Crystal record: HfV2AlIn3 (Fmm2)

HfV2AlIn3 was derived from HfV2Ga4 (I4/mmm) by replacing Ga by In, then replacing 25% of the In by Al in an ordered pattern.

Method
We optimised the atoms and lattice with plane-wave r2SCAN in our DFT code, keeping the symmetry. For comparison we relaxed it with the hybrid HSE06 (our DFT code) and PBEsol (our DFT code).

Computing times, on virtual CPUs of a shared AMD EPYC server
Method | k-points | One run
r2SCAN (our DFT code) | 9×9×9 | 2.4 min on 1 CPU
PBEsol (our DFT code) | 9×9×9 | 78 s on 1 CPU
LAK (VASP) | 9×9×9 | not given
HSE06 (our DFT code) | 7×7×7 | 80 s on 6 CPUs
One run is the wall time to compute the 7-atom cell from scratch, at fixed geometry with those k-points, plus any analysis of its bands, orbitals and charges, which differs between methods.

HSE06 tends to make a metal's bands too wide and its moments too large, so a GGA is often nearer to measurement. The density of states is a broadened average over interpolated bands, and can be 20% or more from the value at the Fermi level itself.

Properties
Property | Method and value
Formation energy (eV/atom) | r2SCAN gives −0.031, HSE06 gives −0.020, PBEsol gives 0.000
Volume per atom (Å³) | r2SCAN gives 18.26, HSE06 gives 18.18, PBEsol gives 17.91
Bulk modulus (GPa) | HSE06 gives 121, PBEsol gives 121
Density of states within 0.4 eV of E_F (states/eV per atom) | r2SCAN gives 0.57, HSE06 gives 0.39, PBEsol gives 0.62
Shear modulus (GPa) | HSE06 gives 57, PBEsol gives 58
Debye temperature from elasticity (K) | HSE06 gives 326, PBEsol gives 329

It has no band gap in r2SCAN, and the states at the Fermi level are mainly V d and Hf d. It has none in HSE06 either.

Stability
At 0 K, r2SCAN finds no imaginary vibration at the zone centre. Its r2SCAN energy of mixing from HfV2In4 and HfV2Al4 in the I4/mmm structure is +21 meV/atom.

Structure
The crystal is orthorhombic (Fmm2). Its primitive cell in extended XYZ format, in Å:
7
Lattice="-3.4111 3.4111 2.7002 3.4111 -3.4111 2.7002 3.4692 3.4692 -2.7002" pbc="T T T"
V -0.01 3.401 1.35
V 3.401 -0.01 1.35
Al 2.052 2.052 0
In 1.488 1.488 2.7
In 4.74 2.112 0
In 2.112 4.74 0
Hf 0.093 0.093 0